Relaxed structures: Ag2CuSn

Films of Ag2CuSn with (010) faces were cut to different thicknesses. Each has the bulk's composition, and bare surfaces. Indices refer to the conventional cell of the ordered crystal (P21/m). The in-plane lattice was held at the bulk's, and all atoms relaxed.

Ag2CuSn (P21/m), relaxed in PBEsol (VASP):
{"group": "P2_1/m", "cell": {"a": 4.889, "b": 4.547, "c": 6.04, "beta": 90.34}, "sites": [["Ag", "2e", 0.1807, 0.75, 0.0012], ["Ag", "2e", 0.315, 0.25, 0.7392], ["Cu", "2e", 0.1553, 0.75, 0.4999], ["Sn", "2e", 0.317, 0.25, 0.27]]}

The (010) surface of Ag2CuSn (P21/m), 4.5 Å film, relaxed in PBEsol (VASP):
8
Lattice="6.0393 -0.001 0 -0.029 4.8884 0 0 0 15.2735" pbc="T T F"
Sn 4.462 3.423 6.383
Ag 0.044 0.937 6.456
Ag 1.542 3.361 6.513
Cu 2.932 0.881 6.675
Cu 3.079 4.007 8.599
Ag 4.468 1.527 8.761
Ag 5.967 3.95 8.818
Sn 1.549 1.465 8.89
